Relaxed structures: Fe7Co2

Biaxial strain was applied to Fe7Co2 in the (0001) plane. Positive strain is tensile. Indices refer to the conventional cell of the ordered crystal (P-3m1). On the cubic axes of the simpler crystal in which Fe and Co aren't told apart, (0001) is of the type {111}. The atoms and the rest of the lattice relaxed, so that the only stress is the imposed one.

Fe7Co2 (P-3m1), spin-polarized, relaxed in optPBE-vdW (VASP):
{"group": "P-3m1", "cell": {"a": 4.033, "c": 7.414}, "sites": [["Co", "2d", "1/3", "2/3", 0.7781], ["Fe", "1a", 0, 0, 0], ["Fe", "2c", 0, 0, 0.3319], ["Fe", "2d", "1/3", "2/3", 0.1106], ["Fe", "2d", "1/3", "2/3", 0.4472]]}

Fe7Co2 (P-3m1), +0.5% biaxial strain in the (0001) plane, spin-polarized, relaxed in PBEsol (VASP):
{"group": "P-3m1", "cell": {"a": 3.983, "c": 7.255}, "sites": [["Co", "2d", "1/3", "2/3", 0.7782], ["Fe", "1a", 0, 0, 0], ["Fe", "2c", 0, 0, 0.3323], ["Fe", "2d", "1/3", "2/3", 0.1106], ["Fe", "2d", "1/3", "2/3", 0.4467]]}

Fe7Co2 (P-3m1), +0.5% biaxial strain in the (0001) plane, spin-polarized, relaxed in optPBE-vdW (VASP):
{"group": "P-3m1", "cell": {"a": 4.053, "c": 7.389}, "sites": [["Co", "2d", "1/3", "2/3", 0.7781], ["Fe", "1a", 0, 0, 0], ["Fe", "2c", 0, 0, 0.3319], ["Fe", "2d", "1/3", "2/3", 0.1106], ["Fe", "2d", "1/3", "2/3", 0.4473]]}

Fe7Co2 (P-3m1), +1% biaxial strain in the (0001) plane, spin-polarized, relaxed in PBEsol (VASP):
{"group": "P-3m1", "cell": {"a": 4.002, "c": 7.234}, "sites": [["Co", "2d", "1/3", "2/3", 0.7782], ["Fe", "1a", 0, 0, 0], ["Fe", "2c", 0, 0, 0.3323], ["Fe", "2d", "1/3", "2/3", 0.1107], ["Fe", "2d", "1/3", "2/3", 0.4468]]}

Fe7Co2 (P-3m1), +1% biaxial strain in the (0001) plane, spin-polarized, relaxed in optPBE-vdW (VASP):
{"group": "P-3m1", "cell": {"a": 4.074, "c": 7.367}, "sites": [["Co", "2d", "1/3", "2/3", 0.7782], ["Fe", "1a", 0, 0, 0], ["Fe", "2c", 0, 0, 0.3319], ["Fe", "2d", "1/3", "2/3", 0.1107], ["Fe", "2d", "1/3", "2/3", 0.4474]]}

Fe7Co2 (P-3m1), +1.5% biaxial strain in the (0001) plane, spin-polarized, relaxed in PBEsol (VASP):
{"group": "P-3m1", "cell": {"a": 4.022, "c": 7.214}, "sites": [["Co", "2d", "1/3", "2/3", 0.7782], ["Fe", "1a", 0, 0, 0], ["Fe", "2c", 0, 0, 0.3323], ["Fe", "2d", "1/3", "2/3", 0.1107], ["Fe", "2d", "1/3", "2/3", 0.447]]}

Fe7Co2 (P-3m1), +1.5% biaxial strain in the (0001) plane, spin-polarized, relaxed in optPBE-vdW (VASP):
{"group": "P-3m1", "cell": {"a": 4.094, "c": 7.345}, "sites": [["Co", "2d", "1/3", "2/3", 0.7782], ["Fe", "1a", 0, 0, 0], ["Fe", "2c", 0, 0, 0.332], ["Fe", "2d", "1/3", "2/3", 0.1108], ["Fe", "2d", "1/3", "2/3", 0.4475]]}

Fe7Co2 (P-3m1), +1.5% biaxial strain in the (0001) plane, other dimensions held, spin-polarized, relaxed in PBEsol (VASP):
{"group": "P-3m1", "cell": {"a": 4.022, "c": 7.276}, "sites": [["Co", "2d", "1/3", "2/3", 0.7781], ["Fe", "1a", 0, 0, 0], ["Fe", "2c", 0, 0, 0.3321], ["Fe", "2d", "1/3", "2/3", 0.1106], ["Fe", "2d", "1/3", "2/3", 0.4471]]}

Fe7Co2 (P-3m1), +1.5% biaxial strain in the (0001) plane, other dimensions held, spin-polarized, relaxed in optPBE-vdW (VASP):
{"group": "P-3m1", "cell": {"a": 4.094, "c": 7.414}, "sites": [["Co", "2d", "1/3", "2/3", 0.7781], ["Fe", "1a", 0, 0, 0], ["Fe", "2c", 0, 0, 0.3318], ["Fe", "2d", "1/3", "2/3", 0.1106], ["Fe", "2d", "1/3", "2/3", 0.4476]]}
